Relaxed structures: Sc4Ir3

In Sc4Ir3, every Ir atom was replaced by Co or Pd. Each began in the structure of Sc4Ir3, and the atoms and the lattice relaxed within its symmetry.

Sc4Ir3 (R-3m), relaxed in SOGGA11 (VASP):
{"group": "R-3m", "cell": {"a": 4.566, "c": 22.266}, "sites": [["Ir", "3a", 0, 0, 0], ["Ir", "6c", 0, 0, 0.2514], ["Sc", "6c", 0, 0, 0.1266], ["Sc", "6c", 0, 0, 0.3777]]}

Sc4Co3 (R-3m), relaxed in PBEsol (our DFT code):
{"group": "R-3m", "cell": {"a": 4.326, "c": 21.127}, "sites": [["Co", "3a", 0, 0, 0], ["Co", "6c", 0, 0, 0.2538], ["Sc", "6c", 0, 0, 0.1255], ["Sc", "6c", 0, 0, 0.3771]]}

Sc4Co3 (R-3m), relaxed in SOGGA11 (VASP):
{"group": "R-3m", "cell": {"a": 4.481, "c": 21.967}, "sites": [["Co", "3a", 0, 0, 0], ["Co", "6c", 0, 0, 0.2526], ["Sc", "6c", 0, 0, 0.125], ["Sc", "6c", 0, 0, 0.3762]]}

Sc4Co3 (R-3m), relaxed in HSE06 (our DFT code):
{"group": "R-3m", "cell": {"a": 4.341, "c": 21.468}, "sites": [["Co", "3a", 0, 0, 0], ["Co", "6c", 0, 0, 0.2544], ["Sc", "6c", 0, 0, 0.1254], ["Sc", "6c", 0, 0, 0.377]]}

Sc4Pd3 (R-3m), relaxed in PBEsol (our DFT code):
{"group": "R-3m", "cell": {"a": 4.578, "c": 22.223}, "sites": [["Pd", "3a", 0, 0, 0], ["Pd", "6c", 0, 0, 0.253], ["Sc", "6c", 0, 0, 0.1274], ["Sc", "6c", 0, 0, 0.3785]]}

Sc4Pd3 (R-3m), relaxed in SOGGA11 (VASP):
{"group": "R-3m", "cell": {"a": 4.681, "c": 22.806}, "sites": [["Pd", "3a", 0, 0, 0], ["Pd", "6c", 0, 0, 0.2512], ["Sc", "6c", 0, 0, 0.1266], ["Sc", "6c", 0, 0, 0.3771]]}

Sc4Pd3 (R-3m), relaxed in HSE06 (our DFT code):
{"group": "R-3m", "cell": {"a": 4.625, "c": 22.486}, "sites": [["Pd", "3a", 0, 0, 0], ["Pd", "6c", 0, 0, 0.2531], ["Sc", "6c", 0, 0, 0.1269], ["Sc", "6c", 0, 0, 0.3779]]}

Sc4Co3 (R-3m), held on the lattice of Sc4Ir3, relaxed in r2SCAN (our DFT code):
{"group": "R-3m", "cell": {"a": 4.518, "c": 22.082}, "sites": [["Co", "3a", 0, 0, 0], ["Co", "6c", 0, 0, 0.2546], ["Sc", "6c", 0, 0, 0.1232], ["Sc", "6c", 0, 0, 0.3748]]}

Sc4Co3 (R-3m), held on the lattice of Sc4Ir3, relaxed in PBEsol (our DFT code):
{"group": "R-3m", "cell": {"a": 4.49, "c": 21.861}, "sites": [["Co", "3a", 0, 0, 0], ["Co", "6c", 0, 0, 0.2545], ["Sc", "6c", 0, 0, 0.1232], ["Sc", "6c", 0, 0, 0.3748]]}

Sc4Co3 (R-3m), held on the lattice of Sc4Ir3, relaxed in SOGGA11 (VASP):
{"group": "R-3m", "cell": {"a": 4.566, "c": 22.265}, "sites": [["Co", "3a", 0, 0, 0], ["Co", "6c", 0, 0, 0.2529], ["Sc", "6c", 0, 0, 0.124], ["Sc", "6c", 0, 0, 0.3753]]}

Sc4Co3 (R-3m), held on the lattice of Sc4Ir3, relaxed in HSE06 (our DFT code):
{"group": "R-3m", "cell": {"a": 4.515, "c": 22.049}, "sites": [["Co", "3a", 0, 0, 0], ["Co", "6c", 0, 0, 0.2551], ["Sc", "6c", 0, 0, 0.1235], ["Sc", "6c", 0, 0, 0.3752]]}
